Relaxed structures: GaAlAs2

Films of GaAlAs2 with (110) faces were cut to different thicknesses. Each has the bulk's composition, and bare surfaces. The in-plane lattice was held at the bulk's, and all atoms relaxed.

GaAlAs2 (I-42d), relaxed in HSE06:
{"group": "I-42d", "cell": {"a": 5.682, "c": 11.37}, "sites": [["Al", "4b", 0, 0, 0.5], ["As", "8d", 0.2494, 0.25, 0.625], ["Ga", "4a", 0, 0, 0]]}

The (110) surface of GaAlAs2 (I-42d), 6.0 Å film, relaxed in HSE06:
12
Lattice="6.9614 -0.0003 0 -2.3232 6.5623 0 0 0 17.0113" pbc="T T F"
As -0.018 2.469 6.269
As 2.307 5.752 6.281
Al 6.787 0.123 6.884
Ga 2.143 3.402 6.872
As 3.643 2.334 8.512
Ga -0.959 3.138 8.506
As -0.989 5.63 8.499
Al 1.371 6.411 8.506
Ga 6.788 0.125 10.139
Al 2.145 3.404 10.127
As -0.015 2.474 10.742
As 2.305 5.749 10.73

The (110) surface of GaAlAs2 (I-42d), 6.0 Å film, relaxed in PBEsol:
12
Lattice="6.9426 0 0 -2.3166 6.5447 0 0 0 17.0113" pbc="T T F"
As -0.024 2.475 6.267
As 2.291 5.736 6.27
Al 6.76 0.13 6.907
Ga 2.134 3.395 6.887
As 3.644 2.32 8.505
Ga -0.942 3.12 8.506
As -0.975 5.608 8.506
Al 1.389 6.379 8.506
Ga 6.767 0.127 10.124
Al 2.13 3.401 10.104
As -0.029 2.469 10.744
As 2.297 5.743 10.741

The (110) surface of GaAlAs2 (I-42d), 6.0 Å film, relaxed in r2SCAN:
12
Lattice="6.9475 0.0032 0 -2.3152 6.5504 0 0 0 17.0113" pbc="T T F"
As -0.015 2.467 6.274
As 2.305 5.74 6.282
Al 6.775 0.124 6.879
Ga 2.14 3.399 6.871
As 3.636 2.335 8.51
Ga -0.957 3.133 8.506
As -0.987 5.62 8.501
Al 1.37 6.402 8.506
Ga 6.774 0.128 10.14
Al 2.145 3.399 10.133
As -0.015 2.467 10.737
As 2.306 5.742 10.729

The (110) surface of GaAlAs2 (I-42d), 10.0 Å film, relaxed in HSE06:
20
Lattice="6.9614 -0.0003 0 -2.3232 6.5623 0 0 0 21.0185" pbc="T T F"
As -0.055 2.497 6.274
As 2.273 5.774 6.268
Ga 2.072 3.454 6.942
Al 6.708 0.177 6.963
Ga -1.052 3.2 8.435
Al 1.276 6.482 8.412
As 3.582 2.381 8.508
As -1.05 5.669 8.503
As 0.067 2.417 10.522
Al 2.408 3.218 10.509
As 2.382 5.693 10.497
Ga -2.237 6.501 10.509
As 3.589 2.391 12.511
As -1.056 5.66 12.516
Al -1.046 3.197 12.606
Ga 1.27 6.486 12.584
Al 6.71 0.179 14.055
Ga 2.074 3.456 14.076
As 2.266 5.781 14.745
As -0.047 2.493 14.751

The (110) surface of GaAlAs2 (I-42d), 10.0 Å film, relaxed in PBEsol:
20
Lattice="6.9426 0 0 -2.3166 6.5447 0 0 0 21.0185" pbc="T T F"
As -0.061 2.502 6.283
As 2.257 5.758 6.261
Al 6.675 0.186 6.996
Ga 2.059 3.452 6.969
Ga -1.042 3.187 8.446
Al 1.281 6.457 8.414
As 3.581 2.372 8.507
As -1.042 5.647 8.512
As 0.069 2.404 10.522
Al 2.407 3.206 10.509
As 2.383 5.678 10.497
Ga -2.225 6.48 10.509
As 3.585 2.378 12.511
As -1.045 5.643 12.506
Al -1.034 3.183 12.605
Ga 1.274 6.463 12.572
Al 6.678 0.19 14.023
Ga 2.059 3.452 14.05
As 2.247 5.767 14.736
As -0.049 2.495 14.758

The (110) surface of GaAlAs2 (I-42d), 10.0 Å film, relaxed in r2SCAN:
20
Lattice="6.9475 0.0032 0 -2.3152 6.5504 0 0 0 21.0185" pbc="T T F"
As -0.052 2.496 6.283
As 2.271 5.762 6.272
Ga 2.07 3.45 6.943
Al 6.696 0.178 6.958
Ga -1.048 3.195 8.441
Al 1.275 6.472 8.415
As 3.577 2.381 8.506
As -1.047 5.659 8.505
As 0.068 2.412 10.522
Al 2.406 3.213 10.509
As 2.382 5.685 10.497
Ga -2.229 6.49 10.509
As 3.581 2.388 12.513
As -1.052 5.652 12.514
Al -1.043 3.192 12.604
Ga 1.271 6.476 12.578
Al 6.699 0.182 14.06
Ga 2.071 3.451 14.076
As -0.042 2.49 14.746
As 2.262 5.77 14.735

The (110) surface of GaAlAs2 (I-42d), 14.0 Å film, relaxed in HSE06:
28
Lattice="6.9614 -0.0003 0 -2.3232 6.5623 0 0 0 25.0258" pbc="T T F"
As -0.075 2.511 6.259
As 2.252 5.789 6.263
Ga 2.048 3.469 6.943
Al 6.686 0.194 6.961
Ga -1.083 3.222 8.41
Al 1.247 6.502 8.4
As 3.555 2.4 8.517
As -1.077 5.689 8.507
As 0.05 2.427 10.485
Al 2.378 3.238 10.525
As 2.366 5.705 10.476
Ga -2.263 6.521 10.521
As 3.549 2.415 12.513
Al -1.093 3.233 12.513
As -1.096 5.692 12.513
Ga 1.227 6.513 12.513
As 0.048 2.423 14.541
Ga 2.378 3.238 14.505
As 2.369 5.709 14.55
Al -2.263 6.521 14.501
As 3.559 2.398 16.518
As -1.081 5.691 16.509
Ga -1.079 3.227 16.616
Al 1.244 6.498 16.625
Ga 6.693 0.193 18.082
Al 2.044 3.476 18.065
As -0.073 2.514 18.767
As 2.251 5.789 18.763

The (110) surface of GaAlAs2 (I-42d), 14.0 Å film, relaxed in PBEsol:
28
Lattice="6.9426 0 0 -2.3166 6.5447 0 0 0 25.0258" pbc="T T F"
As -0.081 2.517 6.27
As 2.236 5.774 6.264
Al 6.654 0.204 6.999
Ga 2.034 3.467 6.975
Ga -1.074 3.21 8.423
Al 1.251 6.479 8.41
As 3.552 2.392 8.524
As -1.07 5.668 8.526
As 0.05 2.416 10.485
Al 2.374 3.228 10.528
As 2.365 5.692 10.484
Ga -2.254 6.502 10.526
As 3.541 2.403 12.516
Al -1.087 3.222 12.513
As -1.087 5.678 12.51
Ga 1.227 6.494 12.513
As 0.052 2.419 14.54
Ga 2.374 3.227 14.5
As 2.362 5.688 14.541
Al -2.254 6.502 14.497
As 3.556 2.39 16.5
As -1.074 5.67 16.502
Ga -1.072 3.214 16.603
Al 1.249 6.476 16.616
Al 2.025 3.476 18.027
Ga 6.666 0.198 18.051
As -0.087 2.509 18.756
As 2.242 5.782 18.762

The (110) surface of GaAlAs2 (I-42d), 14.0 Å film, relaxed in r2SCAN:
28
Lattice="6.9475 0.0032 0 -2.3152 6.5504 0 0 0 25.0258" pbc="T T F"
As -0.073 2.51 6.272
As 2.249 5.777 6.272
Ga 2.045 3.465 6.947
Al 6.674 0.195 6.958
Ga -1.079 3.217 8.419
Al 1.247 6.493 8.408
As 3.549 2.4 8.518
As -1.074 5.678 8.512
As 0.052 2.422 10.488
Al 2.376 3.234 10.527
As 2.366 5.698 10.482
Ga -2.256 6.509 10.523
As 3.543 2.411 12.515
Al -1.089 3.227 12.513
As -1.089 5.683 12.511
Ga 1.228 6.503 12.513
As 0.05 2.42 14.538
Ga 2.375 3.234 14.502
As 2.366 5.699 14.544
Al -2.255 6.509 14.498
As 3.552 2.398 16.514
As -1.078 5.681 16.508
Ga -1.076 3.221 16.607
Al 1.244 6.489 16.618
Ga 6.679 0.196 18.079
Al 2.044 3.47 18.068
As -0.075 2.508 18.754
As 2.253 5.782 18.754

The (110) surface of GaAlAs2 (I-42d), 18.0 Å film, relaxed in HSE06:
36
Lattice="6.9614 -0.0003 0 -2.3232 6.5623 0 0 0 29.033" pbc="T T F"
As -0.088 2.52 6.254
As 2.24 5.798 6.255
Ga 2.035 3.479 6.939
Al 6.672 0.204 6.957
Ga -1.096 3.232 8.404
Al 1.233 6.512 8.391
As 3.541 2.41 8.514
As -1.091 5.698 8.506
As 0.038 2.437 10.478
Al 2.367 3.247 10.523
As 2.353 5.714 10.464
Ga -2.276 6.53 10.523
As 3.533 2.426 12.516
Al -1.11 3.245 12.5
As -1.113 5.704 12.52
Ga 1.209 6.526 12.492
As 0.043 2.428 14.518
Ga 2.364 3.25 14.517
As 2.364 5.711 14.515
Al -2.28 6.532 14.517
As 3.53 2.422 16.517
Ga -1.111 3.245 16.541
As -1.11 5.708 16.513
Al 1.209 6.526 16.533
Al 2.367 3.248 18.51
Ga -2.277 6.529 18.51
As 0.037 2.437 18.569
As 2.354 5.713 18.555
As 3.548 2.42 20.52
As -1.098 5.689 20.527
Al -1.089 3.227 20.642
Ga 1.226 6.517 20.629
Al 6.673 0.204 22.076
Ga 2.038 3.483 22.094
As -0.08 2.516 22.778
As 2.233 5.804 22.779

The (110) surface of GaAlAs2 (I-42d), 18.0 Å film, relaxed in PBEsol:
36
Lattice="6.9426 0 0 -2.3166 6.5447 0 0 0 29.033" pbc="T T F"
As -0.095 2.526 6.272
As 2.224 5.783 6.261
Al 6.64 0.213 7.001
Ga 2.021 3.477 6.976
Ga -1.088 3.221 8.424
Al 1.236 6.489 8.405
As 3.538 2.402 8.526
As -1.085 5.678 8.531
As 0.038 2.426 10.486
Al 2.363 3.237 10.534
As 2.352 5.701 10.477
Ga -2.267 6.511 10.534
As 3.524 2.415 12.527
Al -1.105 3.235 12.507
As -1.105 5.69 12.524
Ga 1.208 6.507 12.495
As 0.048 2.424 14.524
Ga 2.359 3.24 14.517
As 2.357 5.691 14.509
Al -2.273 6.514 14.517
As 3.525 2.417 16.506
Ga -1.105 3.235 16.538
As -1.107 5.687 16.509
Al 1.208 6.507 16.526
Al 2.363 3.237 18.499
As 2.352 5.7 18.547
Ga -2.269 6.509 18.499
As 0.037 2.425 18.556
As 3.542 2.408 20.507
As -1.089 5.672 20.502
Al -1.079 3.214 20.628
Ga 1.227 6.496 20.609
Al 6.641 0.214 22.032
Ga 2.022 3.479 22.057
As -0.084 2.519 22.772
As 2.213 5.791 22.761

The (110) surface of GaAlAs2 (I-42d), 18.0 Å film, relaxed in r2SCAN:
36
Lattice="6.9475 0.0032 0 -2.3152 6.5504 0 0 0 29.033" pbc="T T F"
As -0.086 2.52 6.27
As 2.237 5.786 6.267
Ga 2.032 3.475 6.946
Al 6.661 0.205 6.958
Ga -1.092 3.227 8.417
Al 1.233 6.502 8.401
As 3.535 2.41 8.517
As -1.088 5.688 8.514
As 0.039 2.431 10.486
Al 2.364 3.243 10.529
As 2.353 5.707 10.473
Ga -2.269 6.518 10.528
As 3.526 2.422 12.521
Al -1.106 3.239 12.505
As -1.106 5.695 12.521
Ga 1.21 6.516 12.495
As 0.046 2.425 14.52
Ga 2.361 3.245 14.517
As 2.362 5.701 14.513
Al -2.272 6.52 14.517
As 3.525 2.421 16.512
Ga -1.106 3.239 16.538
As -1.106 5.696 16.512
Al 1.21 6.516 16.528
Al 2.364 3.243 18.504
As 2.353 5.705 18.547
Ga -2.27 6.517 18.505
As 0.038 2.432 18.56
As 3.54 2.417 20.516
As -1.093 5.681 20.519
Al -1.086 3.222 20.632
Ga 1.226 6.507 20.616
Al 6.662 0.206 22.075
Ga 2.034 3.478 22.087
As -0.076 2.514 22.766
As 2.229 5.794 22.763
